Relaxed structures: W2B

The amount of Re in strained W2B was varied, by putting it in place of one W atom in cells of 24 and 6 atoms. In each cell the atoms and the lattice normal to the strained plane relaxed.

Re substituting for W in W2B (I4/mcm), under -2% of biaxial strain in the (001) plane, 6.25% Re, relaxed in PBE:
{"group": "Imm2", "cell": {"a": 7.736, "b": 9.743, "c": 7.736}, "sites": [["B", "8e", 0.2487, 0.3769, 0.7498], ["B", "8e", 0.2499, 0.3749, 0.2497], ["Re", "2b", 0, 0.5, 0.6728], ["W", "2a", 0, 0, 0.3283], ["W", "2a", 0, 0, 0.6706], ["W", "2b", 0, 0.5, 0.3327], ["W", "4c", 0.1703, 0.5, 0.0015], ["W", "4c", 0.1707, 0, 0.9995], ["W", "4d", 0, 0.2504, 0.1704], ["W", "4d", 0, 0.2505, 0.8288], ["W", "8e", 0.1706, 0.2499, 0.4992]]}

Re substituting for W in W2B (I4/mcm), under -2% of biaxial strain in the (001) plane, 25% Re, relaxed in PBE:
6
Lattice="-2.7352 2.7352 2.4108 2.7352 -2.7352 2.4108 2.7352 2.7352 -2.4108" pbc="T T T"
W 3.66 0.933 0
Re 0.94 1.796 0
B -0.004 0.004 1.205
W 1.812 0.924 2.411
W -0.933 1.811 2.411
B -0.004 0.004 3.616
